Relaxed structures: FeNiCu2

In FeNiCu2, every Fe atom was replaced by Mn or Co. Each began in the structure of FeNiCu2, and the atoms and the lattice relaxed within its symmetry.

FeNiCu2 (I-4m2), spin-polarized, relaxed in MS-B86bl (VASP):
{"group": "I-4m2", "cell": {"a": 3.628, "c": 6.895}, "sites": [["Cu", "2b", 0, 0, 0.5], ["Cu", "2d", 0, 0.5, 0.75], ["Fe", "2a", 0, 0, 0], ["Ni", "2c", 0, 0.5, 0.25]]}

FeNiCu2 (I-4m2), spin-polarized, relaxed in HSE06 (our DFT code):
{"group": "I-4m2", "cell": {"a": 3.658, "c": 7.05}, "sites": [["Cu", "2b", 0, 0, 0.5], ["Cu", "2d", 0, 0.5, 0.75], ["Fe", "2a", 0, 0, 0], ["Ni", "2c", 0, 0.5, 0.25]]}

MnNiCu2 (I-4m2), spin-polarized, relaxed in HSE06 (our DFT code):
{"group": "I-4m2", "cell": {"a": 3.731, "c": 7.152}, "sites": [["Cu", "2b", 0, 0, 0.5], ["Cu", "2d", 0, 0.5, 0.75], ["Mn", "2a", 0, 0, 0], ["Ni", "2c", 0, 0.5, 0.25]]}

CoNiCu2 (I-4m2), spin-polarized, relaxed in r2SCAN (our DFT code):
{"group": "I-4m2", "cell": {"a": 3.569, "c": 7.021}, "sites": [["Co", "2a", 0, 0, 0], ["Cu", "2b", 0, 0, 0.5], ["Cu", "2d", 0, 0.5, 0.75], ["Ni", "2c", 0, 0.5, 0.25]]}

CoNiCu2 (I-4m2), spin-polarized, relaxed in MS-B86bl (VASP):
{"group": "I-4m2", "cell": {"a": 3.533, "c": 7.116}, "sites": [["Co", "2a", 0, 0, 0], ["Cu", "2b", 0, 0, 0.5], ["Cu", "2d", 0, 0.5, 0.75], ["Ni", "2c", 0, 0.5, 0.25]]}

CoNiCu2 (I-4m2), spin-polarized, relaxed in HSE06 (our DFT code) (doubtful: the cells may be in different spin or electronic states, so their differences needn't come from the stated change):
{"group": "I-4m2", "cell": {"a": 3.665, "c": 7.228}, "sites": [["Co", "2a", 0, 0, 0], ["Cu", "2b", 0, 0, 0.5], ["Cu", "2d", 0, 0.5, 0.75], ["Ni", "2c", 0, 0.5, 0.25]]}
